Relaxed structures: MoSTe

Biaxial strain was applied to MoSTe in the (0001) plane. Positive strain is tensile. Indices refer to the conventional cell of the ordered crystal (P3m1). The atoms and the rest of the lattice relaxed, so that the only stress is the imposed one.

MoSTe (P3m1), +0.8% biaxial strain in the (0001) plane, relaxed in PBE+D3(BJ) (VASP):
{"group": "P3m1", "cell": {"a": 3.346, "c": 25.638}, "sites": [["Mo", "1a", 0, 0, 0.132], ["Mo", "1a", 0, 0, 0.6306], ["Mo", "1c", "2/3", "1/3", 0.3569], ["Mo", "1c", "2/3", "1/3", 0.8806], ["S", "1a", 0, 0, 0.3], ["S", "1a", 0, 0, 0.8221], ["S", "1a", 0, 0, 0.9389], ["S", "1c", "2/3", "1/3", 0.1888], ["Te", "1a", 0, 0, 0.4313], ["Te", "1c", "2/3", "1/3", 0.0575], ["Te", "1c", "2/3", "1/3", 0.5574], ["Te", "1c", "2/3", "1/3", 0.7039]]}

MoSTe (P3m1), +1.6% biaxial strain in the (0001) plane, relaxed in PBE+D3(BJ) (VASP):
{"group": "P3m1", "cell": {"a": 3.373, "c": 25.548}, "sites": [["Mo", "1a", 0, 0, 0.132], ["Mo", "1a", 0, 0, 0.6305], ["Mo", "1c", "2/3", "1/3", 0.3569], ["Mo", "1c", "2/3", "1/3", 0.8806], ["S", "1a", 0, 0, 0.3002], ["S", "1a", 0, 0, 0.8222], ["S", "1a", 0, 0, 0.9388], ["S", "1c", "2/3", "1/3", 0.1886], ["Te", "1a", 0, 0, 0.4312], ["Te", "1c", "2/3", "1/3", 0.0577], ["Te", "1c", "2/3", "1/3", 0.5576], ["Te", "1c", "2/3", "1/3", 0.7037]]}

MoSTe (P3m1), +2.4% biaxial strain in the (0001) plane, relaxed in PBE+D3(BJ) (VASP):
{"group": "P3m1", "cell": {"a": 3.4, "c": 25.458}, "sites": [["Mo", "1a", 0, 0, 0.1319], ["Mo", "1a", 0, 0, 0.6305], ["Mo", "1c", "2/3", "1/3", 0.3571], ["Mo", "1c", "2/3", "1/3", 0.8806], ["S", "1a", 0, 0, 0.3005], ["S", "1a", 0, 0, 0.8223], ["S", "1a", 0, 0, 0.9387], ["S", "1c", "2/3", "1/3", 0.1883], ["Te", "1a", 0, 0, 0.4312], ["Te", "1c", "2/3", "1/3", 0.0577], ["Te", "1c", "2/3", "1/3", 0.5577], ["Te", "1c", "2/3", "1/3", 0.7035]]}

MoSTe (P3m1), +2.4% biaxial strain in the (0001) plane, other dimensions held, relaxed in PBE+D3(BJ) (VASP):
{"group": "P3m1", "cell": {"a": 3.4, "c": 25.724}, "sites": [["Mo", "1a", 0, 0, 0.1319], ["Mo", "1a", 0, 0, 0.6304], ["Mo", "1c", "2/3", "1/3", 0.3572], ["Mo", "1c", "2/3", "1/3", 0.8805], ["S", "1a", 0, 0, 0.3011], ["S", "1a", 0, 0, 0.8228], ["S", "1a", 0, 0, 0.9382], ["S", "1c", "2/3", "1/3", 0.1879], ["Te", "1a", 0, 0, 0.4306], ["Te", "1c", "2/3", "1/3", 0.0584], ["Te", "1c", "2/3", "1/3", 0.5582], ["Te", "1c", "2/3", "1/3", 0.7028]]}
